Relaxed structures: ScInN2

In ScInN2, one N atom in 14 was replaced by C or O. All runs used one cell of 28 atoms, in which the atoms and the lattice relaxed.

C substituting for N in ScInN2 (R-3m), 1 in 14, relaxed in PBEsol (VASP):
{"group": "R3", "cell": {"a": 8.636, "c": 15.573}, "sites": [["C", "3a", 0, 0, 0.2512], ["In", "3a", 0, 0, 0.4994], ["In", "9b", 0.0476, 0.8101, 0.168], ["In", "9b", 0.1428, 0.4289, 0.5002], ["N", "3a", 0, 0, 0.7462], ["N", "9b", 0.0455, 0.8106, 0.9215], ["N", "9b", 0.0463, 0.8081, 0.413], ["N", "9b", 0.1414, 0.426, 0.7439], ["N", "9b", 0.1436, 0.432, 0.2545], ["Sc", "3a", 0, 0, 0.0003], ["Sc", "9b", 0.0486, 0.8102, 0.6667], ["Sc", "9b", 0.1411, 0.4266, 0.9999]]}

O substituting for N in ScInN2 (R-3m), 1 in 14, relaxed in PBEsol (VASP):
{"group": "R3", "cell": {"a": 8.584, "c": 15.674}, "sites": [["In", "3a", 0, 0, 0.4999], ["In", "9b", 0.0467, 0.2374, 0.1665], ["In", "9b", 0.1375, 0.7148, 0.5025], ["N", "3a", 0, 0, 0.2539], ["N", "9b", 0.0462, 0.2352, 0.9189], ["N", "9b", 0.05, 0.2414, 0.4132], ["N", "9b", 0.1418, 0.7165, 0.7465], ["N", "9b", 0.1448, 0.7156, 0.2546], ["O", "3a", 0, 0, 0.7426], ["Sc", "3a", 0, 0, 0.0007], ["Sc", "9b", 0.0483, 0.2425, 0.6651], ["Sc", "9b", 0.1417, 0.7116, 0.0003]]}
